ScIrAg6 (Fm-3m)

This crystal was derived from ScIrRh6 (Fm-3m) by replacing Rh by Ag.

How was it computed?
We optimised the atoms and lattice with plane-wave r2SCAN in our DFT code, keeping the symmetry. For comparison we relaxed it with PBEsol (our DFT code).

Computing times, on virtual CPUs of a shared AMD EPYC server
Method | k-points | One run
r2SCAN (our DFT code) | 9×9×9 | 59 s on 1 CPU
PBEsol (our DFT code) | 9×9×9 | 38 s on 1 CPU
v2-sregTM (VASP) | 9×9×9 | not given
r2SCAN+SOC (our DFT code) | 9×9×9 | 52 s on 2 CPUs
HSE06 (our DFT code) | 7×7×7 | 36 s on 8 CPUs
One run is the wall time to compute the 8-atom cell from scratch, at fixed geometry with those k-points, plus any analysis of its bands, orbitals and charges, which differs between methods.

The resistivity is only the part that phonons cause in a perfect, ordered crystal, by the Boltzmann equation with harmonic phonons and no thermal expansion. In tests, half of 74 compounds measured 1.1 to 2 times r2SCAN's value, or 1.2 to 2.1 times PBEsol's, in part from their defects. A quarter measured more, carbides often several times as much, and a few about a third less than was computed. Spin-orbit coupling is left out, and can matter with Ir: in tests with Ta, W, Re, Ir and Pt, leaving it out put the resistivity 4 to 36% low.

Where are the atoms?
The crystal is cubic (Fm-3m). Its primitive cell in extended XYZ format, in Å:
8
Lattice="0 4.0931 4.0931 4.0931 0 4.0931 4.0931 4.0931 0" pbc="T T T"
Sc 0 0 0
Ag 0 2.047 2.047
Ag 2.047 4.093 2.047
Ag 4.093 2.047 2.047
Ag 2.047 0 2.047
Ag 2.047 2.047 4.093
Ag 2.047 2.047 0
Ir 4.093 4.093 4.093

What does the calculation predict?
Property | Method and value
Formation energy (eV/atom) | r2SCAN gives 0.142, PBEsol gives 0.115
Volume per atom (Å³) | r2SCAN gives 17.14, PBEsol gives 16.65
Resistivity from phonons at 300 K (mean over directions), in μΩ cm | r2SCAN gives 46.2, PBEsol gives 46.8
Bulk modulus (GPa) | PBEsol gives 136

It has no band gap in r2SCAN. It has none in HSE06 either.

What is known of its stability?
At 0 K, r2SCAN finds no imaginary vibration in a supercell of 64 atoms. In r2SCAN it is unstable against its elements.